Crystal record: La4CuIn (P4/mmm)

This crystal was modelled from La4CuZn (P4/mmm) by replacing Zn by In.

The geometry is from PBEsol (our DFT code, 420 eV cutoff) under symmetry constraints. Values from the hybrid HSE06 (our DFT code) and the hybrid HSE03 (our DFT code) follow a separate relaxation.

Computing times, on virtual CPUs of a shared AMD EPYC server
Method | k-points | One run
PBEsol (our DFT code) | 10×10×3 | 29 s on 1 CPU
HSE03 (our DFT code) | 8×8×3 | 1.7 min on 4 CPUs
HSE06 (our DFT code) | 8×8×3 | 1.9 min on 4 CPUs
One run is the wall time to compute the 6-atom cell from scratch, at fixed geometry with those k-points, plus any analysis of its bands, orbitals and charges, which differs between methods.

HSE06 tends to make a metal's bands too wide and its moments too large, so a GGA is often nearer to measurement. HSE03 tends to make a metal's bands too wide and its moments too large, so a GGA is often nearer to measurement. HSE03 is the screened hybrid HSE with about the range that was first printed for it, which is shorter than HSE06's. The density of states is a broadened average over interpolated bands, and can be 20% or more from the value at the Fermi level itself.

The crystal is tetragonal (P4/mmm). Its primitive cell in JSON:
{"lattice_angstrom": [[3.7574, 0.0, 0.0], [0.0, 3.7574, 0.0], [0.0, 0.0, 12.1623]], "species": ["Cu", "In", "La", "La", "La", "La"], "fractional": [[0.0, 0.0, 0.0], [0.5, 0.5, 0.5], [0.0, 0.0, 0.3351], [0.0, 0.0, 0.6649], [0.5, 0.5, 0.1358], [0.5, 0.5, 0.8642]]}

At 0 K, PBEsol finds no imaginary vibration at the zone centre.

Property | Method and value
Formation energy (eV/atom) | PBEsol gives −0.159, HSE06 gives −0.230
Volume per atom (Å³) | PBEsol gives 28.62, HSE06 gives 32.47, HSE03 gives 32.39
Bulk modulus (GPa) | PBEsol gives 25
Density of states at E_F (states/eV per atom) | PBEsol gives 1.34, HSE06 gives 0.84, HSE03 gives 1.01
Shear modulus (GPa) | PBEsol gives 10
Debye temperature from elasticity (K) | PBEsol gives 130

It has no band gap in PBEsol, and the states at the Fermi level are mainly La d. It has none in HSE03 or HSE06 either. PBEsol in the program GPAW has no result, as it didn't converge within the allowed steps. r2SCAN in the program GPAW has no result, as it didn't converge within the allowed steps.